Relaxed structures: TiWBSe

In TiWBSe, one Se atom in 8 (next to 6 W) was replaced by S, Cl or I. All runs used one cell of 32 atoms, in which the atoms and the lattice relaxed.

TiWBSe (P-6m2), relaxed in PBEsol (VASP):
{"group": "P-6m2", "cell": {"a": 3.291, "c": 11.69}, "sites": [["B", "2g", 0, 0, 0.2477], ["Se", "1d", "1/3", "2/3", 0.5], ["Se", "1e", "2/3", "1/3", 0], ["Ti", "2h", "1/3", "2/3", 0.1505], ["W", "2i", "2/3", "1/3", 0.3404]]}

S substituting for Se (next to 6 W) in TiWBSe (P-6m2), 1 in 8, relaxed in PBEsol (VASP):
{"group": "P-6m2", "cell": {"a": 6.588, "c": 11.568}, "sites": [["B", "2h", "1/3", "2/3", 0.2608], ["B", "6n", 0.3335, 0.1667, 0.2456], ["S", "1b", 0, 0, 0.5], ["Se", "1e", "2/3", "1/3", 0], ["Se", "3j", 0.1682, 0.3364, 0], ["Se", "3k", 0.5009, 0.0017, 0.5], ["Ti", "2g", 0, 0, 0.1478], ["Ti", "6n", 0.0033, 0.5016, 0.1533], ["W", "2i", "2/3", "1/3", 0.3404], ["W", "6n", 0.1537, 0.3074, 0.3457]]}

Cl substituting for Se (next to 6 W) in TiWBSe (P-6m2), 1 in 8, relaxed in PBEsol (VASP):
{"group": "P-6m2", "cell": {"a": 6.571, "c": 11.765}, "sites": [["B", "2h", "1/3", "2/3", 0.234], ["B", "6n", 0.3321, 0.166, 0.2505], ["Cl", "1b", 0, 0, 0.5], ["Se", "1e", "2/3", "1/3", 0], ["Se", "3j", 0.1648, 0.3297, 0], ["Se", "3k", 0.0036, 0.5018, 0.5], ["Ti", "2g", 0, 0, 0.1544], ["Ti", "6n", 0.5009, 0.0018, 0.1477], ["W", "2i", "2/3", "1/3", 0.3408], ["W", "6n", 0.1788, 0.3575, 0.3371]]}

I substituting for Se (next to 6 W) in TiWBSe (P-6m2), 1 in 8, relaxed in PBEsol (VASP):
{"group": "P-6m2", "cell": {"a": 6.599, "c": 11.859}, "sites": [["B", "2h", "1/3", "2/3", 0.2272], ["B", "6n", 0.3326, 0.1663, 0.2493], ["I", "1b", 0, 0, 0.5], ["Se", "1e", "2/3", "1/3", 0], ["Se", "3j", 0.1646, 0.3293, 0], ["Se", "3k", 0.006, 0.503, 0.5], ["Ti", "2g", 0, 0, 0.1528], ["Ti", "6n", 0.5021, 0.0042, 0.146], ["W", "2i", "2/3", "1/3", 0.3394], ["W", "6n", 0.182, 0.3641, 0.3335]]}
